BaSrCaS3 (C2/m)

BaSrCaS3 was modelled from Ba2CaS3 (P-3m1) by replacing 50% of the Ba by Sr in an ordered pattern.

The geometry is from r2SCAN (our DFT code, 500 eV cutoff) under symmetry constraints. Values from the hybrid HSE06 (our DFT code) and PBEsol (our DFT code) follow a separate relaxation.

Computing times, on virtual CPUs of a shared AMD EPYC server
Method | k-points | One run
r2SCAN (our DFT code) | 6×6×6 | 3.4 min on 1 CPU
PBEsol (our DFT code) | 6×6×6 | 2 min on 1 CPU
mBEEF (VASP) | 6×6×6 | not given
r2SCAN+D4 (our DFT code) | 6×6×6 | 87 s on 1 CPU
HSE06 (our DFT code) | 4×4×4 | 78 s on 4 CPUs
HISS (our DFT code) | 4×4×4 | 89 s on 4 CPUs
One run is the wall time to compute the 12-atom cell from scratch, at fixed geometry with those k-points, plus any analysis of its bands, orbitals and charges, which differs between methods. Semilocal runs correct the energies, forces and stresses of HSE06 (our DFT code) and HISS (our DFT code) for a coarse k-mesh, and a single run's time leaves them out.

The formation energy's elemental references include the S8 molecule. The HSE06 k-mesh is coarse, which can put its gap about 0.05 eV off.

The crystal is monoclinic (C2/m). Its primitive cell in fractional coordinates:
a, b, c = 4.278, 7.437, 11.358 Å; α, β, γ = 109.12°, 79.14°, 90°
S 0.25 0.75 0.5
S 0.75 0.25 0.5
S 0.4229 0.8995 0.1542
S 0.9279 0.4176 0.1442
S 0.5721 0.0824 0.8558
S 0.0771 0.6005 0.8458
Ca 0.9996 0.9954 0.0007
Ca 0.5004 0.5046 0.9993
Ba 0.1608 0.1709 0.6785
Ba 0.3392 0.3291 0.3215
Sr 0.6635 0.6708 0.6729
Sr 0.8365 0.8292 0.3271

At 0 K, r2SCAN finds no imaginary vibration at the zone centre. Its r2SCAN energy of mixing from Ba2CaS3 and Sr2CaS3 in the P-3m1 structure is +15 meV/atom.

Band gap (eV): r2SCAN gives 2.68, HSE06 gives 3.24, PBEsol gives 2.08
Formation energy (eV/atom): r2SCAN gives −2.428, HSE06 gives −2.287, PBEsol gives −2.161
Volume per atom (Å³): r2SCAN gives 27.88, HSE06 gives 27.78, PBEsol gives 26.84
Mean static permittivity: r2SCAN gives 12.1, PBEsol gives 13.2
Bulk modulus (GPa): PBEsol gives 52

In r2SCAN the gap is indirect; the valence edge is mainly S p; the conduction edge is mainly Ba d, Sr d and Ca d.